Crystal record: CuAuGa2Se4 (I-4)

This crystal was modelled from CuGaSe2 (I-42d) by replacing 50% of the Cu by Ag in an ordered pattern, then replacing Ag by Au.

Method
Structure relaxed by r2SCAN in the program VASP. Also run on that structure: the hybrid B3LYP (VASP). Relaxed separately: PBEsol (GPAW) and the machine-learned potential SevenNet-l3i5.

Computing times, on virtual CPUs of a shared Intel Xeon server
Method | k-points | One run
r2SCAN (VASP) | 6×6×6 | not given
r2SCAN (GPAW) | 6×6×6 | 6.8 min on 8 CPUs
PBEsol (GPAW) | 6×6×6 | 2.3 min on 2 CPUs
TPSS (VASP) | 6×6×6 | not given
B3LYP (VASP) | 3×3×3 | not given
SevenNet-l3i5 | n/a | under 1 s on 1 CPU
One run is the wall time to compute the 8-atom cell from scratch, at fixed geometry with those k-points, plus any analysis of its bands, orbitals and charges, which differs between methods.

Properties
Method | Band gap (eV) | Formation energy (eV/atom) | Volume per atom (Å³) | Bulk modulus (GPa)
r2SCAN | 0.15 | −0.477 | 23.15 | n/a
B3LYP | 1.13 | n/a | n/a | n/a
PBEsol | 0.00 | −0.378 | 23.03 | n/a
SevenNet-l3i5 | n/a | −0.386 | 24.11 | 57

The r2SCAN gap is so narrow that the bands may be crossed or inverted.

Stability
At 0 K, SevenNet-l3i5 finds no imaginary vibration in a supercell of 64 atoms.

Structure
data_CuAuGa2Se4
_symmetry_space_group_name_H-M 'I-4'
_symmetry_Int_Tables_number 82
_cell_length_a 5.75
_cell_length_b 5.75
_cell_length_c 11.206
_cell_angle_alpha 90
_cell_angle_beta 90
_cell_angle_gamma 90
loop_
_atom_site_label
_atom_site_fract_x
_atom_site_fract_y
_atom_site_fract_z
Au1 0 0.5 0.25
Cu1 0 0 0
Ga1 0.5 0 0.25
Ga2 0 0 0.5
Se1 0.2604 0.2365 0.1189

Ga has 4 Se at 2.43 to 2.44 Å; Cu has 4 Se at 2.42 Å; Au has 4 Se at 2.59 Å.